Computed properties of HfNbNiSi3 (Amm2)

This crystal was derived from HfTiNiSi3 (Amm2; itself made from TiSi2 by substitution) by replacing Ti by Nb.

We optimised the atoms and lattice with plane-wave r2SCAN in our DFT code, keeping the symmetry. For comparison we relaxed it with the hybrid HSE06 (our DFT code) and PBEsol (our DFT code).

Computing times, on virtual CPUs of a shared AMD EPYC server
Method | k-points | One run
r2SCAN (our DFT code) | 9×10×9 | 2.1 min on 1 CPU
PBEsol (our DFT code) | 9×10×9 | 62 s on 1 CPU
SCAN (VASP) | 9×10×9 | not given
HSE06 (our DFT code) | 7×8×7 | 81 s on 4 CPUs
RPA@r2SCAN (VASP) | n/a | not given
PBEsol+DMFT (w2dynamics) | 10×10×10 | not given
One run is the wall time to compute the 6-atom cell from scratch, at fixed geometry with those k-points, plus any analysis of its bands, orbitals and charges, which differs between methods. The RPA's time for a cell covers about twenty starts of its program, on the primitive cell and several k-meshes, which count as one run. DMFT's k-points and times are for primitive cells, which can have fewer atoms, and one run covers its bands and all the iterations of its loop.

The properties listed below are for a state with no moment on Ni. HSE06 tends to make a metal's bands too wide and its moments too large, so a GGA is often nearer to measurement. The density of states is a broadened average over interpolated bands, and can be 20% or more from the value at the Fermi level itself.

The crystal is orthorhombic (Amm2). Its primitive cell in POSCAR format:
HfNbNiSi3
1.0
0 -3.7202 0
3.6378 0 0
0 1.8601 6.7735
Si Nb Ni Hf
3 1 1 1
Direct
0.4599 0.5 0.9198
0.7417 0.5 0.4834
0.2393 0 0.4787
0.0983 0.5 0.1966
0.5607 0 0.1214
0.9001 0 0.8001

Property | Method and value
Formation energy (eV/atom) | r2SCAN gives −0.463, HSE06 gives −0.494, PBEsol gives −0.544
Volume per atom (Å³) | r2SCAN gives 15.28, HSE06 gives 15.23, PBEsol gives 14.99
Bulk modulus (GPa) | HSE06 gives 154, PBEsol gives 155
Density of states at E_F (states/eV per atom) | r2SCAN gives 0.47, HSE06 gives 0.29, PBEsol gives 0.49
Shear modulus (GPa) | HSE06 gives 77, PBEsol gives 78
Debye temperature from elasticity (K) | HSE06 gives 428, PBEsol gives 429

It has no band gap in r2SCAN. It has none in HSE06 either. Dynamical mean-field theory (PBEsol+DMFT in w2dynamics; U = 3 eV and J = 0.48 eV on Nb d; U = 8.5 eV and J = 0.93 eV on Ni d) describes the paramagnet at 600 K. Such results depend on U and J. The paramagnet is a Fermi liquid. It has a mass enhancement of 1.1 and no large unscreened d moment.

At 0 K, r2SCAN finds no imaginary vibration at the zone centre. The RPA's numerical error is about 5 meV per atom in a crystal with a clear gap and 15 in one without, or at times three times that, so it doesn't resolve smaller differences. Its formation energies count from magnetic elements whose own energies can be 0.1 to 0.2 eV per atom off. In RPA@r2SCAN (VASP), at the r2SCAN geometry, this crystal's formation energy from the elements is −0.409 eV/atom.